Computed properties of Ge2COS (Cc)

The starting structure is that of Si2N2O (Cmc2_1), with Si replaced by Ge and N replaced by equal parts of C and S in one ordered arrangement.

We optimised the atoms and lattice with plane-wave PBE in VASP, keeping the symmetry. We then ran the hybrid PBE0@PBE (GPAW) and MS2 (VASP) on the result. For comparison we relaxed it with the machine-learned potential MACE-MPA-0.

Computing times, on virtual CPUs of a shared server
Method | k-points | One run
PBE (VASP) | 5×5×5 | not given
MS2 (VASP) | 5×5×5 | not given
PBE0@PBE (GPAW) | 3×3×3 | 2.7 min on 2 CPUs
MACE-MPA-0 | n/a | under 1 s on 1 CPU
One run is the wall time to compute the 10-atom cell from scratch, at fixed geometry with those k-points, plus any analysis of its bands, orbitals and charges, which differs between methods.

The PBE0@PBE k-mesh misses a band edge, which was reached by a step of 0.14 eV along the PBE bands. The formation energy's elemental references include diamond-cubic C and the S8 molecule.

data_Ge2COS
_symmetry_space_group_name_H-M 'Cc'
_symmetry_Int_Tables_number 9
_cell_length_a 9.763
_cell_length_b 6.495
_cell_length_c 5.743
_cell_angle_alpha 90
_cell_angle_beta 92.21
_cell_angle_gamma 90
loop_
_atom_site_label
_atom_site_fract_x
_atom_site_fract_y
_atom_site_fract_z
C1 0.1935 0.1223 0.6204
O1 0.0018 0.2484 0.19
S1 0.3238 0.3466 0.1452
Ge1 0.1554 0.1144 0.2948
Ge2 0.3255 0.6951 0.2423

Property | Method and value
Band gap (eV) | PBE gives 1.53, PBE0@PBE gives 3.21, MS2 gives 1.84
Formation energy (eV/atom) | PBE gives −0.169, MACE-MPA-0 gives −0.208
Volume per atom (Å³) | PBE gives 18.20, MACE-MPA-0 gives 17.77
Bulk modulus (GPa) | PBE gives 46, MACE-MPA-0 gives 43
Harmonic-mean electron mass (m_e) | PBE gives 0.374, MS2 gives 0.355
Harmonic-mean hole mass (m_e) | PBE gives 1.64, MS2 gives 1.61

In PBE the gap is indirect.

At 0 K, PBE finds no imaginary vibration at the zone centre.